Relaxed structures: InAl2GaO6

In InAl2GaO6, one In atom in 4 was replaced by Mg, Ge or Sn. All runs used one cell of 40 atoms, in which the atoms and the lattice relaxed.

Mg substituting for In in InAl2GaO6 (R3), 1 in 4, spin-polarized, relaxed in PBE (VASP):
{"group": "R3", "cell": {"a": 10.086, "c": 13.482}, "sites": [["Al", "3a", 0, 0, 0.1479], ["Al", "3a", 0, 0, 0.6551], ["Al", "9b", 0.0047, 0.5047, 0.6499], ["Al", "9b", 0.1704, 0.8294, 0.4816], ["Ga", "3a", 0, 0, 0.3598], ["Ga", "9b", 0.1661, 0.3341, 0.6904], ["In", "9b", 0.1675, 0.8323, 0.2012], ["Mg", "3a", 0, 0, 0.8619], ["O", "9b", 0.0168, 0.6714, 0.0769], ["O", "9b", 0.0187, 0.1723, 0.0784], ["O", "9b", 0.0343, 0.3599, 0.5814], ["O", "9b", 0.0362, 0.8602, 0.5814], ["O", "9b", 0.1485, 0.677, 0.5802], ["O", "9b", 0.1521, 0.4818, 0.0777], ["O", "9b", 0.1584, 0.1323, 0.2483], ["O", "9b", 0.1588, 0.0099, 0.7446]]}

Ge substituting for In in InAl2GaO6 (R3), 1 in 4, spin-polarized, relaxed in PBE (VASP):
{"group": "R3", "cell": {"a": 10.115, "c": 13.479}, "sites": [["Al", "3a", 0, 0, 0.1473], ["Al", "3a", 0, 0, 0.6517], ["Al", "9b", 0.0019, 0.5001, 0.6511], ["Al", "9b", 0.1676, 0.8324, 0.4811], ["Ga", "3a", 0, 0, 0.3579], ["Ga", "9b", 0.1667, 0.3342, 0.6913], ["Ge", "3a", 0, 0, 0.8632], ["In", "9b", 0.0005, 0.5002, 0.8687], ["O", "9b", 0.0174, 0.6722, 0.0765], ["O", "9b", 0.0181, 0.1723, 0.078], ["O", "9b", 0.0353, 0.3585, 0.5818], ["O", "9b", 0.0355, 0.8583, 0.5817], ["O", "9b", 0.1466, 0.6746, 0.5793], ["O", "9b", 0.1527, 0.482, 0.0774], ["O", "9b", 0.1587, 0.1313, 0.248], ["O", "9b", 0.1594, 0.012, 0.7449]]}
